Computed properties of LaNi2Si (Pmmn)

This crystal was built from BaNi2Si (Pmmn) by replacing Ba by La.

Method
r2SCAN: meta-GGA DFT (our DFT code), gave the structure
HSE06: hybrid DFT (our DFT code), relaxed for itself
PBEsol: plane-wave DFT (our DFT code), relaxed for itself
PET-OMat-S: machine-learned potential, relaxed for itself

Computing times, on virtual CPUs of a shared AMD EPYC server
Method | k-points | One run
r2SCAN (our DFT code) | 10×6×7 | 80 s on 1 CPU
r2SCAN (VASP) | 10×6×7 | not given
PBEsol (our DFT code) | 10×6×7 | 57 s on 1 CPU
r2SCAN+rVV10 (our DFT code) | 10×6×7 | 42 s on 1 CPU
HSE12 (our DFT code) | 8×5×6 | 92 s on 6 CPUs
HSE06 (our DFT code) | 8×5×6 | 1.9 min on 6 CPUs
PET-OMat-S | n/a | under 1 s on 1 CPU
One run is the wall time to compute the 8-atom cell from scratch, at fixed geometry with those k-points, plus any analysis of its bands, orbitals and charges, which differs between methods.

The properties listed below are for a state with no moment on Ni. HSE06 tends to make a metal's bands too wide and its moments too large, so a GGA is often nearer to measurement. The density of states is a broadened average over interpolated bands, and can be 20% or more from the value at the Fermi level itself.

Structure
The crystal is orthorhombic (Pmmn). Its primitive cell in POSCAR format:
LaNi2Si
1.0
3.9918 0 0
0 6.4147 0
0 0 5.4538
Si Ni La
2 4 2
Direct
0.5 0 0.3939
0 0.5 0.6061
0.5 0.3072 0.6213
0 0.1928 0.3787
0.5 0.6928 0.6213
0 0.8072 0.3787
0.5 0.5 0.1278
0 0 0.8722

Properties
Property | r2SCAN | HSE06 | PBEsol | PET-OMat-S
Formation energy (eV/atom) | −0.640 | −0.658 | −0.663 | −0.660
Volume per atom (Å³) | 17.46 | 17.34 | 16.96 | 17.57
Bulk modulus (GPa) | n/a | n/a | 103 | 92
Density of states at E_F (states/eV per atom) | 0.86 | 0.67 | 0.93 | n/a
Highest phonon at Γ (cm⁻¹) | 382 | 349 | 389 | 373

It has no band gap in r2SCAN. It has none in HSE12 or HSE06 either.

Experiment
A sample of this composition has been made, with a cell that fits R-3m (Pani et al., 2022).

Stability
At 0 K, r2SCAN finds no imaginary vibration at the zone centre.